Crystal record: K2IrCl2Br4 (I4/mmm)

This crystal was built from Cs2RuCl2Br4 (I4/mmm) by replacing Ru by Ir, then replacing Cs by K.

Method
The geometry is from r2SCAN (VASP, 450 eV cutoff) under symmetry constraints. Values from PBEsol (VASP) follow a separate relaxation.

Computing times, on virtual CPUs of a shared Intel Xeon server
Method | k-points | One run
r2SCAN (VASP) | 6×6×6 | not given
r2SCAN (GPAW) | 6×6×6 | 7.1 min on 8 CPUs
PBEsol (VASP) | 6×6×6 | not given
MS-PBEl (VASP) | 6×6×6 | not given
r2SCAN+SOC (VASP) | 6×6×6 | not given
One run is the wall time to compute the 9-atom cell from scratch, at fixed geometry with those k-points, plus any analysis of its bands, orbitals and charges, which differs between methods.

r2SCAN tends to overstate a metal's moments. r2SCAN often misses the gap of magnetic compounds like this one. The formation energy's elemental references include the Br2 molecule. The density of states is a broadened average over interpolated bands, and can be 20% or more from the value at the Fermi level itself. Bulk K2IrCl2Br4 was computed with parallel spins. At its relaxed geometry under PBEsol, one antiparallel start ends about 20 meV per magnetic atom higher, and no other order was tried. That test may not hold for r2SCAN, which finds much larger moments. A review of the runs doubts the spin moment per atom from PBEsol (VASP), as the smearing may have much effect on the result.

Structure
The crystal is tetragonal (I4/mmm). Its primitive cell in POSCAR format:
K2IrCl2Br4
1.0
-3.6576 3.6576 4.8632
3.6576 -3.6576 4.8632
3.6576 3.6576 -4.8632
Cl Br Ir K
2 4 1 2
Direct
0.2389 0.2389 0
0.7611 0.7611 0
0.2403 0.2403 0.4806
0.7597 0.7597 0.5194
0.2403 0.7597 0
0.7597 0.2403 0
0 0 0
0.75 0.25 0.5
0.25 0.75 0.5

Properties
Property | r2SCAN | PBEsol
Formation energy (eV/atom) | −1.274 | −1.124
Spin moment per atom (μB) | 0.11 | 0.09
Volume per atom (Å³) | 28.92 | 27.83
Density of states at E_F (states/eV per atom) | 0.56 | 0.75

It has no band gap in r2SCAN, and the states at the Fermi level are mainly Ir d and Br p. r2SCAN+SOC in the program VASP disagrees on the density of states at E_F, giving 0.23 states/eV per atom. The machine-learned potential SevenNet-0 disagrees on the volume per atom, giving 31.18 Å³. The hybrid HSE06 in the program VASP has no result, as it failed a test of convergence.

Stability
At 0 K, the machine-learned potential SevenNet-0 finds it unstable, with imaginary vibration at the zone centre (down to 35i cm⁻¹).